Trigonal Zr2Ti3Cr from first principles

This crystal was modelled from Zr2V3Cr (R-3m) by replacing V by Ti.

How was it computed?
We optimised the atoms and lattice with plane-wave r2SCAN in VASP, keeping the symmetry. We then ran rev-vdW-DF2+SOC (VASP) on the result. For comparison we relaxed it with PBEsol (Quantum ESPRESSO) and the machine-learned potential PET-OMat-S.

Computing times, on virtual CPUs of a shared Intel Xeon server
Method | k-points | One run
r2SCAN (VASP) | 8×8×8 | not given
r2SCAN (GPAW) | 8×8×8 | 6.3 min on 8 CPUs
PBEsol (Quantum ESPRESSO) | 8×8×8 | not given
rev-vdW-DF2+SOC (VASP) | 8×8×8 | not given
OFR2 (VASP) | 8×8×8 | not given
PET-OMat-S | n/a | under 1 s on 1 CPU
One run is the wall time to compute the 6-atom cell from scratch, at fixed geometry with those k-points, plus any analysis of its bands, orbitals and charges, which differs between methods.

A machine-learned potential finds that this structure, once disturbed, distorts and gains at least 8 meV per atom. r2SCAN tends to overstate a metal's moments. The density of states is a broadened average over interpolated bands, and can be 20% or more from the value at the Fermi level itself. The spins were started parallel, and another order may lie lower.

Where are the atoms?
The crystal is trigonal (R-3m). Its primitive cell in extended XYZ format, in Å:
6
Lattice="2.8611 1.6518 3.9819 -2.8611 1.6518 3.9819 0 -3.3037 3.9819" pbc="T T T"
Ti 0 -1.652 1.991
Ti 1.431 0.826 1.991
Ti -1.431 0.826 1.991
Cr 0 0 0
Zr 0 0 4.504
Zr 0 0 7.442

What does the calculation predict?
Property | Method and value
Formation energy (eV/atom) | r2SCAN gives 0.078, PBEsol gives 0.062, PET-OMat-S gives 0.085
Spin moment per atom (μB) | r2SCAN gives 0.22, PBEsol gives 0.19, rev-vdW-DF2+SOC gives 0.22
Volume per atom (Å³) | r2SCAN gives 18.82, PBEsol gives 17.49, PET-OMat-S gives 18.17
Bulk modulus (GPa) | PET-OMat-S gives 99
Density of states at E_F (states/eV per atom) | r2SCAN gives 1.05, PBEsol gives 1.28, rev-vdW-DF2+SOC gives 1.58

It has no band gap in r2SCAN, and the states at the Fermi level are mainly Ti d and Zr d.

What is known of its stability?
At 0 K, PET-OMat-S finds it unstable, with imaginary vibration at the zone centre (down to 36i cm⁻¹). In r2SCAN it is unstable against its elements.